Orthorhombic Hf2SnNbO8 from first principles

Hf2SnNbO8 was built from Hf2ZrTiO8 (Amm2; itself made from HfO2 by substitution) by replacing Ti by Nb, then replacing Zr by Sn.

Method
GPAW relaxed the cell in PBEsol, with GPAW's PBE PAW data sets, plane waves to 800 eV, Gaussian smearing of 0.1 eV. A copy was also relaxed with the machine-learned potential PET-OMat-S.

Computing times, on virtual CPUs of a shared server
Method | k-points | One run
PBEsol (GPAW) | 9×5×5 | 2.6 min on 8 CPUs
revTPSS (VASP) | 9×5×5 | not given
PET-OMat-S | n/a | under 1 s on 1 CPU
One run is the wall time to compute the 12-atom cell from scratch, at fixed geometry with those k-points, plus any analysis of its bands, orbitals and charges, which differs between methods.

A machine-learned potential finds that this structure, once disturbed, distorts and gains at least 30 meV per atom.

Structure
The crystal is orthorhombic, Amm2 (No. 38), with a = 3.567 Å, b = 7.194 Å, c = 10.412 Å. Its sites are O 2a (0, 0, 0.9147), 4e (1/2, 0.283, 0.3445), 4e (1/2, 0.234, 0.0972), 2a (0, 0, 0.1492), 2a (0, 0, 0.3931), 2a (0, 0, 0.6552); Nb 2b (1/2, 0, 0.9980); Sn 2b (1/2, 0, 0.5064); Hf 4d (0, 0.246, 0.2500).

Properties
Property | PBEsol | PET-OMat-S
Formation energy (eV/atom) | −2.784 | n/a
Volume per atom (Å³) | 11.13 | 11.60

It has no band gap in PBEsol, and the states at the Fermi level are mainly Nb d, O p and Sn s.

Stability
At 0 K, PET-OMat-S finds it unstable, with imaginary vibration at the zone centre (down to 47i cm⁻¹).